Relaxed structures: NaLiAgF6

In NaLiAgF6, every Na atom was replaced by K, Rb or Cs. Each began in the structure of NaLiAgF6, and the atoms and the lattice relaxed within its symmetry.

NaLiAgF6 (P-31c), relaxed in PBEsol (VASP):
{"group": "P-31c", "cell": {"a": 5.206, "c": 9.914}, "sites": [["Ag", "2d", "1/3", "2/3", 0.75], ["F", "12i", 0.005, 0.3608, 0.86], ["Li", "2c", "1/3", "2/3", 0.25], ["Na", "2b", 0, 0, 0]]}

KLiAgF6 (P-31c), relaxed in PBEsol (VASP):
{"group": "P-31c", "cell": {"a": 5.266, "c": 11.542}, "sites": [["Ag", "2d", "1/3", "2/3", 0.75], ["F", "12i", 0.0066, 0.3717, 0.8461], ["K", "2b", 0, 0, 0], ["Li", "2c", "1/3", "2/3", 0.25]]}

RbLiAgF6 (P-31c), relaxed in PBEsol (VASP):
{"group": "P-31c", "cell": {"a": 5.29, "c": 12.21}, "sites": [["Ag", "2d", "1/3", "2/3", 0.75], ["F", "12i", 0.0075, 0.3747, 0.8412], ["Li", "2c", "1/3", "2/3", 0.25], ["Rb", "2b", 0, 0, 0]]}

CsLiAgF6 (P-31c), unstable to distortion according to a learned potential, relaxed in PBEsol (VASP):
{"group": "P-31c", "cell": {"a": 5.315, "c": 12.958}, "sites": [["Ag", "2d", "1/3", "2/3", 0.75], ["Cs", "2b", 0, 0, 0], ["F", "12i", 0.0086, 0.3767, 0.8362], ["Li", "2c", "1/3", "2/3", 0.25]]}
